Relaxed structures: MnFePtNi

In MnFePtNi at 1.5 GPa, every Pt atom was replaced by Co or Pd. Each began in the structure of MnFePtNi, and the atoms and the lattice relaxed at 1.5 GPa within its symmetry.

MnFeCoNi (Cmmm), at 1.5 GPa, spin-polarized, relaxed in LDA (VASP):
{"group": "Cmmm", "cell": {"a": 6.959, "b": 9.529, "c": 2.374}, "sites": [["Co", "4f", 0.25, 0.25, 0.5], ["Fe", "4i", 0, 0.3717, 0], ["Mn", "4i", 0, 0.1254, 0], ["Ni", "4h", 0.2497, 0.5, 0.5]]}

MnFePdNi (Cmmm), at 1.5 GPa, spin-polarized, relaxed in LDA (VASP):
{"group": "Cmmm", "cell": {"a": 7.168, "b": 10.031, "c": 2.53}, "sites": [["Fe", "4i", 0, 0.3833, 0], ["Mn", "4i", 0, 0.1016, 0], ["Ni", "4h", 0.2425, 0.5, 0.5], ["Pd", "4f", 0.25, 0.25, 0.5]]}
